Relaxed structures: Ti2NbPd

One point defect at a time was put into Ti2NbPd: Nb-on-Ti antisite; Nb vacancy. The perfect cell has 32 atoms. Its lattice was held, and the atoms relaxed.

A neutral Nb-on-Ti antisite in Ti2NbPd (P4/mmm), 32-atom cell, relaxed in r2SCAN:
{"group": "I4mm", "cell": {"a": 9.017, "c": 12.903}, "sites": [["Nb", "2a", 0, 0, 0.1201], ["Nb", "8d", 0, 0.249, 0.5001], ["Nb", "8d", 0, 0.2518, 0.9996], ["Pd", "8d", 0, 0.2499, 0.7503], ["Pd", "8d", 0, 0.2528, 0.2504], ["Ti", "2a", 0, 0, 0.3726], ["Ti", "2a", 0, 0, 0.6268], ["Ti", "2a", 0, 0, 0.8752], ["Ti", "4b", 0, 0.5, 0.1263], ["Ti", "4b", 0, 0.5, 0.375], ["Ti", "8c", 0.2483, 0.2483, 0.6256], ["Ti", "8c", 0.2493, 0.2493, 0.3746]]}

A neutral Nb-on-Ti antisite in Ti2NbPd (P4/mmm), 32-atom cell, relaxed in PBEsol:
{"group": "I4mm", "cell": {"a": 8.959, "c": 12.713}, "sites": [["Nb", "2a", 0, 0, 0.1204], ["Nb", "8d", 0, 0.2492, 0.5001], ["Nb", "8d", 0, 0.2517, 0.9996], ["Pd", "8d", 0, 0.25, 0.7503], ["Pd", "8d", 0, 0.2527, 0.2504], ["Ti", "2a", 0, 0, 0.3732], ["Ti", "2a", 0, 0, 0.6262], ["Ti", "2a", 0, 0, 0.8753], ["Ti", "4b", 0, 0.5, 0.1258], ["Ti", "4b", 0, 0.5, 0.3754], ["Ti", "8c", 0.2484, 0.2484, 0.6253], ["Ti", "8c", 0.2494, 0.2494, 0.3749]]}

A neutral Nb vacancy in Ti2NbPd (P4/mmm), 32-atom cell, relaxed in r2SCAN:
{"group": "I4/mmm", "cell": {"a": 9.017, "c": 12.903}, "sites": [["Nb", "2b", 0, 0, 0.5], ["Nb", "4c", 0, 0.5, 0], ["Nb", "8h", 0.2468, 0.2468, 0.5], ["Pd", "4d", 0, 0.5, 0.25], ["Pd", "4e", 0, 0, 0.2516], ["Pd", "8f", 0.25, 0.25, 0.25], ["Ti", "16n", 0, 0.2403, 0.1206], ["Ti", "16n", 0, 0.2514, 0.3722]]}

A neutral Nb vacancy in Ti2NbPd (P4/mmm), 32-atom cell, relaxed in PBEsol:
{"group": "I4/mmm", "cell": {"a": 8.959, "c": 12.713}, "sites": [["Nb", "2b", 0, 0, 0.5], ["Nb", "4c", 0, 0.5, 0], ["Nb", "8h", 0.2475, 0.2475, 0.5], ["Pd", "4d", 0, 0.5, 0.25], ["Pd", "4e", 0, 0, 0.2517], ["Pd", "8f", 0.25, 0.25, 0.25], ["Ti", "16n", 0, 0.2409, 0.1212], ["Ti", "16n", 0, 0.2514, 0.3733]]}
